Relaxed structures: TiZn2Al5

Biaxial strain was applied to TiZn2Al5 in the (010) plane. Positive strain is tensile. Indices refer to the conventional cell of the ordered crystal (C2/m). The atoms and the rest of the lattice relaxed, so that the only stress is the imposed one.

TiZn2Al5 (C2/m), relaxed in PBEsol:
{"group": "C2/m", "cell": {"a": 16.874, "b": 3.85, "c": 3.889, "beta": 96.66}, "sites": [["Al", "2d", 0, 0.5, 0.5], ["Al", "4i", 0.1224, 0.5, 0.072], ["Al", "4i", 0.1231, 0, 0.5709], ["Ti", "2a", 0, 0, 0], ["Zn", "4i", 0.2417, 0.5, 0.7197]]}

TiZn2Al5 (C2/m), relaxed in HSE06:
{"group": "C2/m", "cell": {"a": 17.097, "b": 3.875, "c": 3.912, "beta": 95.91}, "sites": [["Al", "2d", 0, 0.5, 0.5], ["Al", "4i", 0.1195, 0.5, 0.061], ["Al", "4i", 0.1214, 0, 0.5606], ["Ti", "2a", 0, 0, 0], ["Zn", "4i", 0.2407, 0.5, 0.7172]]}

TiZn2Al5 (C2/m), relaxed in HSEsol:
{"group": "C2/m", "cell": {"a": 16.938, "b": 3.847, "c": 3.883, "beta": 96.24}, "sites": [["Al", "2d", 0, 0.5, 0.5], ["Al", "4i", 0.1205, 0.5, 0.0649], ["Al", "4i", 0.122, 0, 0.5645], ["Ti", "2a", 0, 0, 0], ["Zn", "4i", 0.2408, 0.5, 0.7165]]}

TiZn2Al5 (C2/m), -2% biaxial strain in the (010) plane, relaxed in r2SCAN:
{"group": "C2/m", "cell": {"a": 16.592, "b": 3.911, "c": 3.817, "beta": 96.32}, "sites": [["Al", "2d", 0, 0.5, 0.5], ["Al", "4i", 0.1227, 0.5, 0.0736], ["Al", "4i", 0.1232, 0, 0.5719], ["Ti", "2a", 0, 0, 0], ["Zn", "4i", 0.2407, 0.5, 0.7107]]}

TiZn2Al5 (C2/m), -2% biaxial strain in the (010) plane, relaxed in PBEsol:
{"group": "C2/m", "cell": {"a": 16.536, "b": 3.901, "c": 3.812, "beta": 96.66}, "sites": [["Al", "2d", 0, 0.5, 0.5], ["Al", "4i", 0.1233, 0.5, 0.0781], ["Al", "4i", 0.1236, 0, 0.5771], ["Ti", "2a", 0, 0, 0], ["Zn", "4i", 0.2422, 0.5, 0.7183]]}

TiZn2Al5 (C2/m), -2% biaxial strain in the (010) plane, relaxed in HSE06:
{"group": "C2/m", "cell": {"a": 16.759, "b": 3.925, "c": 3.834, "beta": 95.91}, "sites": [["Al", "2d", 0, 0.5, 0.5], ["Al", "4i", 0.1204, 0.5, 0.0668], ["Al", "4i", 0.122, 0, 0.5663], ["Ti", "2a", 0, 0, 0], ["Zn", "4i", 0.2412, 0.5, 0.7151]]}

TiZn2Al5 (C2/m), -2% biaxial strain in the (010) plane, relaxed in HSEsol:
{"group": "C2/m", "cell": {"a": 16.601, "b": 3.897, "c": 3.805, "beta": 96.27}, "sites": [["Al", "2d", 0, 0.5, 0.5], ["Al", "4i", 0.1214, 0.5, 0.0709], ["Al", "4i", 0.1225, 0, 0.5703], ["Ti", "2a", 0, 0, 0], ["Zn", "4i", 0.2413, 0.5, 0.7146]]}

TiZn2Al5 (C2/m), -1% biaxial strain in the (010) plane, relaxed in r2SCAN:
{"group": "C2/m", "cell": {"a": 16.761, "b": 3.889, "c": 3.856, "beta": 96.32}, "sites": [["Al", "2d", 0, 0.5, 0.5], ["Al", "4i", 0.1223, 0.5, 0.0703], ["Al", "4i", 0.1229, 0, 0.5686], ["Ti", "2a", 0, 0, 0], ["Zn", "4i", 0.2402, 0.5, 0.7101]]}

TiZn2Al5 (C2/m), -1% biaxial strain in the (010) plane, relaxed in PBEsol:
{"group": "C2/m", "cell": {"a": 16.705, "b": 3.874, "c": 3.851, "beta": 96.66}, "sites": [["Al", "2d", 0, 0.5, 0.5], ["Al", "4i", 0.1229, 0.5, 0.0752], ["Al", "4i", 0.1233, 0, 0.574], ["Ti", "2a", 0, 0, 0], ["Zn", "4i", 0.2419, 0.5, 0.7189]]}

TiZn2Al5 (C2/m), -1% biaxial strain in the (010) plane, relaxed in HSE06:
{"group": "C2/m", "cell": {"a": 16.93, "b": 3.9, "c": 3.873, "beta": 95.91}, "sites": [["Al", "2d", 0, 0.5, 0.5], ["Al", "4i", 0.12, 0.5, 0.0639], ["Al", "4i", 0.1218, 0, 0.5635], ["Ti", "2a", 0, 0, 0], ["Zn", "4i", 0.2409, 0.5, 0.7161]]}

TiZn2Al5 (C2/m), -1% biaxial strain in the (010) plane, relaxed in HSEsol:
{"group": "C2/m", "cell": {"a": 16.77, "b": 3.873, "c": 3.844, "beta": 96.27}, "sites": [["Al", "2d", 0, 0.5, 0.5], ["Al", "4i", 0.121, 0.5, 0.0679], ["Al", "4i", 0.1223, 0, 0.5675], ["Ti", "2a", 0, 0, 0], ["Zn", "4i", 0.241, 0.5, 0.7152]]}

TiZn2Al5 (C2/m), +1% biaxial strain in the (010) plane, relaxed in r2SCAN:
{"group": "C2/m", "cell": {"a": 17.1, "b": 3.845, "c": 3.934, "beta": 96.32}, "sites": [["Al", "2d", 0, 0.5, 0.5], ["Al", "4i", 0.1212, 0.5, 0.0636], ["Al", "4i", 0.1223, 0, 0.5622], ["Ti", "2a", 0, 0, 0], ["Zn", "4i", 0.2392, 0.5, 0.7098]]}

TiZn2Al5 (C2/m), +1% biaxial strain in the (010) plane, relaxed in PBEsol:
{"group": "C2/m", "cell": {"a": 17.043, "b": 3.826, "c": 3.928, "beta": 96.66}, "sites": [["Al", "2d", 0, 0.5, 0.5], ["Al", "4i", 0.1219, 0.5, 0.0687], ["Al", "4i", 0.1228, 0, 0.5678], ["Ti", "2a", 0, 0, 0], ["Zn", "4i", 0.2416, 0.5, 0.7206]]}

TiZn2Al5 (C2/m), +1% biaxial strain in the (010) plane, relaxed in HSE06:
{"group": "C2/m", "cell": {"a": 17.272, "b": 3.849, "c": 3.952, "beta": 95.91}, "sites": [["Al", "2d", 0, 0.5, 0.5], ["Al", "4i", 0.1189, 0.5, 0.0574], ["Al", "4i", 0.1211, 0, 0.5576], ["Ti", "2a", 0, 0, 0], ["Zn", "4i", 0.2404, 0.5, 0.7186]]}

TiZn2Al5 (C2/m), +1% biaxial strain in the (010) plane, relaxed in HSEsol:
{"group": "C2/m", "cell": {"a": 17.109, "b": 3.822, "c": 3.922, "beta": 96.27}, "sites": [["Al", "2d", 0, 0.5, 0.5], ["Al", "4i", 0.12, 0.5, 0.0616], ["Al", "4i", 0.1217, 0, 0.5616], ["Ti", "2a", 0, 0, 0], ["Zn", "4i", 0.2405, 0.5, 0.7176]]}

TiZn2Al5 (C2/m), +2% biaxial strain in the (010) plane, relaxed in r2SCAN:
{"group": "C2/m", "cell": {"a": 17.269, "b": 3.821, "c": 3.973, "beta": 96.32}, "sites": [["Al", "2d", 0, 0.5, 0.5], ["Al", "4i", 0.1207, 0.5, 0.0601], ["Al", "4i", 0.122, 0, 0.5589], ["Ti", "2a", 0, 0, 0], ["Zn", "4i", 0.2389, 0.5, 0.7101]]}

TiZn2Al5 (C2/m), +2% biaxial strain in the (010) plane, relaxed in PBEsol:
{"group": "C2/m", "cell": {"a": 17.211, "b": 3.799, "c": 3.967, "beta": 96.66}, "sites": [["Al", "2d", 0, 0.5, 0.5], ["Al", "4i", 0.1214, 0.5, 0.0652], ["Al", "4i", 0.1225, 0, 0.5645], ["Ti", "2a", 0, 0, 0], ["Zn", "4i", 0.2414, 0.5, 0.7215]]}

TiZn2Al5 (C2/m), +2% biaxial strain in the (010) plane, relaxed in HSE06:
{"group": "C2/m", "cell": {"a": 17.443, "b": 3.826, "c": 3.991, "beta": 95.91}, "sites": [["Al", "2d", 0, 0.5, 0.5], ["Al", "4i", 0.1182, 0.5, 0.0536], ["Al", "4i", 0.1208, 0, 0.5543], ["Ti", "2a", 0, 0, 0], ["Zn", "4i", 0.2401, 0.5, 0.7196]]}

TiZn2Al5 (C2/m), +2% biaxial strain in the (010) plane, relaxed in HSEsol:
{"group": "C2/m", "cell": {"a": 17.278, "b": 3.798, "c": 3.96, "beta": 96.27}, "sites": [["Al", "2d", 0, 0.5, 0.5], ["Al", "4i", 0.1193, 0.5, 0.0578], ["Al", "4i", 0.1214, 0, 0.5584], ["Ti", "2a", 0, 0, 0], ["Zn", "4i", 0.2403, 0.5, 0.7187]]}

TiZn2Al5 (C2/m), +2% biaxial strain in the (010) plane, other dimensions held, relaxed in r2SCAN:
{"group": "C2/m", "cell": {"a": 17.269, "b": 3.867, "c": 3.973, "beta": 96.32}, "sites": [["Al", "2d", 0, 0.5, 0.5], ["Al", "4i", 0.1203, 0.5, 0.0589], ["Al", "4i", 0.1218, 0, 0.5574], ["Ti", "2a", 0, 0, 0], ["Zn", "4i", 0.2371, 0.5, 0.7009]]}

TiZn2Al5 (C2/m), +2% biaxial strain in the (010) plane, other dimensions held, relaxed in PBEsol:
{"group": "C2/m", "cell": {"a": 17.211, "b": 3.85, "c": 3.967, "beta": 96.66}, "sites": [["Al", "2d", 0, 0.5, 0.5], ["Al", "4i", 0.1212, 0.5, 0.0648], ["Al", "4i", 0.1224, 0, 0.5638], ["Ti", "2a", 0, 0, 0], ["Zn", "4i", 0.2406, 0.5, 0.717]]}

TiZn2Al5 (C2/m), +2% biaxial strain in the (010) plane, other dimensions held, relaxed in HSE06:
{"group": "C2/m", "cell": {"a": 17.443, "b": 3.875, "c": 3.991, "beta": 95.91}, "sites": [["Al", "2d", 0, 0.5, 0.5], ["Al", "4i", 0.118, 0.5, 0.0533], ["Al", "4i", 0.1207, 0, 0.5536], ["Ti", "2a", 0, 0, 0], ["Zn", "4i", 0.2394, 0.5, 0.7153]]}

TiZn2Al5 (C2/m), +2% biaxial strain in the (010) plane, other dimensions held, relaxed in HSEsol:
{"group": "C2/m", "cell": {"a": 17.278, "b": 3.847, "c": 3.96, "beta": 96.27}, "sites": [["Al", "2d", 0, 0.5, 0.5], ["Al", "4i", 0.1191, 0.5, 0.0575], ["Al", "4i", 0.1213, 0, 0.5576], ["Ti", "2a", 0, 0, 0], ["Zn", "4i", 0.2396, 0.5, 0.7142]]}
